Relaxed structures: NbAu4

In NbAu4, every Nb atom was replaced by Hf or W. Each began in the structure of NbAu4, and the atoms and the lattice relaxed within its symmetry.

NbAu4 (I4/mmm), relaxed in PBEsol (VASP):
{"group": "I4/mmm", "cell": {"a": 2.89, "c": 20.313}, "sites": [["Au", "4e", 0, 0, 0.1997], ["Au", "4e", 0, 0, 0.4026], ["Nb", "2a", 0, 0, 0]]}

NbAu4 (I4/mmm), relaxed in PBEsol+SOC (our DFT code):
{"group": "I4/mmm", "cell": {"a": 2.882, "c": 20.313}, "sites": [["Au", "4e", 0, 0, 0.1999], ["Au", "4e", 0, 0, 0.4023], ["Nb", "2a", 0, 0, 0]]}

NbAu4 (I4/mmm), relaxed in r2SCAN+D3(BJ)+SOC (our DFT code):
{"group": "I4/mmm", "cell": {"a": 2.897, "c": 20.316}, "sites": [["Au", "4e", 0, 0, 0.1999], ["Au", "4e", 0, 0, 0.4022], ["Nb", "2a", 0, 0, 0]]}

NbAu4 (I4/mmm), relaxed in HSE06 (our DFT code):
{"group": "I4/mmm", "cell": {"a": 2.928, "c": 20.351}, "sites": [["Au", "4e", 0, 0, 0.1997], ["Au", "4e", 0, 0, 0.4027], ["Nb", "2a", 0, 0, 0]]}

NbAu4 (I4/mmm), relaxed in AM05 (SIESTA):
{"group": "I4/mmm", "cell": {"a": 2.891, "c": 20.23}, "sites": [["Au", "4e", 0, 0, 0.1996], ["Au", "4e", 0, 0, 0.4021], ["Nb", "2a", 0, 0, 0]]}

HfAu4 (I4/mmm), relaxed in PBEsol (VASP):
{"group": "I4/mmm", "cell": {"a": 3.522, "c": 14.226}, "sites": [["Au", "4e", 0, 0, 0.1987], ["Au", "4e", 0, 0, 0.4004], ["Hf", "2a", 0, 0, 0]]}

HfAu4 (I4/mmm), relaxed in PBEsol+SOC (our DFT code):
{"group": "I4/mmm", "cell": {"a": 3.52, "c": 14.193}, "sites": [["Au", "4e", 0, 0, 0.1991], ["Au", "4e", 0, 0, 0.4], ["Hf", "2a", 0, 0, 0]]}

HfAu4 (I4/mmm), relaxed in r2SCAN+D3(BJ)+SOC (our DFT code):
{"group": "I4/mmm", "cell": {"a": 3.531, "c": 14.229}, "sites": [["Au", "4e", 0, 0, 0.1988], ["Au", "4e", 0, 0, 0.4003], ["Hf", "2a", 0, 0, 0]]}

HfAu4 (I4/mmm), relaxed in HSE06 (our DFT code):
{"group": "I4/mmm", "cell": {"a": 3.554, "c": 14.408}, "sites": [["Au", "4e", 0, 0, 0.1984], ["Au", "4e", 0, 0, 0.4007], ["Hf", "2a", 0, 0, 0]]}

HfAu4 (I4/mmm), relaxed in AM05 (SIESTA):
{"group": "I4/mmm", "cell": {"a": 3.487, "c": 14.41}, "sites": [["Au", "4e", 0, 0, 0.1989], ["Au", "4e", 0, 0, 0.4002], ["Hf", "2a", 0, 0, 0]]}

WAu4 (I4/mmm), relaxed in PBEsol (VASP):
{"group": "I4/mmm", "cell": {"a": 2.835, "c": 20.636}, "sites": [["Au", "4e", 0, 0, 0.1989], ["Au", "4e", 0, 0, 0.4042], ["W", "2a", 0, 0, 0]]}

WAu4 (I4/mmm), relaxed in PBEsol+SOC (our DFT code):
{"group": "I4/mmm", "cell": {"a": 2.831, "c": 20.577}, "sites": [["Au", "4e", 0, 0, 0.199], ["Au", "4e", 0, 0, 0.4041], ["W", "2a", 0, 0, 0]]}

WAu4 (I4/mmm), relaxed in r2SCAN+D3(BJ)+SOC (our DFT code):
{"group": "I4/mmm", "cell": {"a": 2.832, "c": 20.717}, "sites": [["Au", "4e", 0, 0, 0.1989], ["Au", "4e", 0, 0, 0.4041], ["W", "2a", 0, 0, 0]]}

WAu4 (I4/mmm), relaxed in HSE06 (our DFT code):
{"group": "I4/mmm", "cell": {"a": 2.843, "c": 20.977}, "sites": [["Au", "4e", 0, 0, 0.1985], ["Au", "4e", 0, 0, 0.4047], ["W", "2a", 0, 0, 0]]}

WAu4 (I4/mmm), relaxed in AM05 (SIESTA):
{"group": "I4/mmm", "cell": {"a": 2.832, "c": 20.601}, "sites": [["Au", "4e", 0, 0, 0.1988], ["Au", "4e", 0, 0, 0.4036], ["W", "2a", 0, 0, 0]]}

HfAu4 (I4/mmm), held on the lattice of NbAu4, relaxed in r2SCAN (our DFT code):
{"group": "I4/mmm", "cell": {"a": 2.926, "c": 20.428}, "sites": [["Au", "4e", 0, 0, 0.2007], ["Au", "4e", 0, 0, 0.4012], ["Hf", "2a", 0, 0, 0]]}

HfAu4 (I4/mmm), held on the lattice of NbAu4, relaxed in PBEsol (VASP):
{"group": "I4/mmm", "cell": {"a": 2.89, "c": 20.313}, "sites": [["Au", "4e", 0, 0, 0.2008], ["Au", "4e", 0, 0, 0.4008], ["Hf", "2a", 0, 0, 0]]}

HfAu4 (I4/mmm), held on the lattice of NbAu4, relaxed in PBEsol+SOC (our DFT code):
{"group": "I4/mmm", "cell": {"a": 2.882, "c": 20.313}, "sites": [["Au", "4e", 0, 0, 0.201], ["Au", "4e", 0, 0, 0.4003], ["Hf", "2a", 0, 0, 0]]}

HfAu4 (I4/mmm), held on the lattice of NbAu4, relaxed in r2SCAN+D3(BJ)+SOC (our DFT code):
{"group": "I4/mmm", "cell": {"a": 2.897, "c": 20.313}, "sites": [["Au", "4e", 0, 0, 0.2008], ["Au", "4e", 0, 0, 0.4007], ["Hf", "2a", 0, 0, 0]]}

HfAu4 (I4/mmm), held on the lattice of NbAu4, relaxed in HSE06 (our DFT code):
{"group": "I4/mmm", "cell": {"a": 2.929, "c": 20.349}, "sites": [["Au", "4e", 0, 0, 0.2008], ["Au", "4e", 0, 0, 0.4005], ["Hf", "2a", 0, 0, 0]]}

HfAu4 (I4/mmm), held on the lattice of NbAu4, relaxed in AM05 (SIESTA):
{"group": "I4/mmm", "cell": {"a": 2.891, "c": 20.232}, "sites": [["Au", "4e", 0, 0, 0.2006], ["Au", "4e", 0, 0, 0.4002], ["Hf", "2a", 0, 0, 0]]}
